Relaxed structures: La2SbF2Cl

Superlattices of La2SbF2Cl and La2SbF2Br were built with (100) interfaces. Each has n planes of Cl and then n of Br, and n was varied. Indices refer to the conventional cell of the ordered crystal (P4mm). Each stands free: its atoms and lattice relaxed, so the two kinds of layer share one in-plane lattice. The two pure crystals are given unstrained, in the same structure.

La4Sb2F4BrCl (Pmm2), 2 + 2 superlattice, relaxed in PBE:
{"group": "Pmm2", "cell": {"a": 4.368, "b": 17.511, "c": 7.204}, "sites": [["Br", "2h", 0.5, 0.1251, 0.3393], ["Cl", "2h", 0.5, 0.3743, 0.3305], ["F", "1c", 0.5, 0, 0.0304], ["F", "1d", 0.5, 0.5, 0.0327], ["F", "2g", 0, 0.1265, 0.0303], ["F", "2g", 0, 0.3765, 0.0307], ["F", "2h", 0.5, 0.2519, 0.0306], ["La", "1a", 0, 0, 0.1909], ["La", "1b", 0, 0.5, 0.1894], ["La", "2g", 0, 0.2532, 0.1905], ["La", "2h", 0.5, 0.125, 0.7806], ["La", "2h", 0.5, 0.3748, 0.7629], ["Sb", "1a", 0, 0, 0.6455], ["Sb", "1b", 0, 0.5, 0.6372], ["Sb", "2g", 0, 0.2497, 0.6415]]}
